Relaxed structures: TaNbO5

Shear strain was applied to TaNbO5 between [100] and [010]. The strain is the decrease of the right angle between them, in hundredths of a radian. Indices refer to the conventional cell of the ordered crystal (P21/m). Only the atoms relaxed in the strained cells.

TaNbO5 (P21/m), +1.12% shear strain between [100] and [010], relaxed in PBEsol (VASP):
{"group": "P-1", "cell": {"a": 3.832, "b": 3.9, "c": 12.958, "alpha": 89.89, "beta": 90.0, "gamma": 89.36}, "sites": [["Nb", "2i", 0.2499, 0.054, 0.103], ["O", "2i", 0.2487, 0.5152, 0.0996], ["O", "2i", 0.2493, 0.5108, 0.3982], ["O", "2i", 0.2501, 0.9966, 0.5647], ["O", "2i", 0.2501, 0.996, 0.9347], ["O", "2i", 0.2504, 0.0088, 0.249], ["Ta", "2i", 0.2499, 0.0302, 0.3957]]}

TaNbO5 (P21/m), +2.25% shear strain between [100] and [010], relaxed in PBEsol (VASP):
{"group": "P-1", "cell": {"a": 3.832, "b": 3.9, "c": 12.958, "alpha": 89.89, "beta": 90.0, "gamma": 88.71}, "sites": [["Nb", "2i", 0.2498, 0.054, 0.103], ["O", "2i", 0.2472, 0.5153, 0.0996], ["O", "2i", 0.2485, 0.5108, 0.3981], ["O", "2i", 0.2502, 0.9966, 0.5647], ["O", "2i", 0.2503, 0.9959, 0.9348], ["O", "2i", 0.2512, 0.0087, 0.249], ["Ta", "2i", 0.2498, 0.0302, 0.3957]]}

TaNbO5 (P21/m), +3.38% shear strain between [100] and [010], relaxed in PBEsol (VASP):
{"group": "P-1", "cell": {"a": 3.832, "b": 3.9, "c": 12.958, "alpha": 89.89, "beta": 90.0, "gamma": 88.06}, "sites": [["Nb", "2i", 0.2497, 0.0541, 0.103], ["O", "2i", 0.2457, 0.5153, 0.0997], ["O", "2i", 0.2477, 0.5109, 0.3981], ["O", "2i", 0.2502, 0.9965, 0.5647], ["O", "2i", 0.2504, 0.9958, 0.9348], ["O", "2i", 0.2519, 0.0086, 0.249], ["Ta", "2i", 0.2497, 0.0304, 0.3957]]}
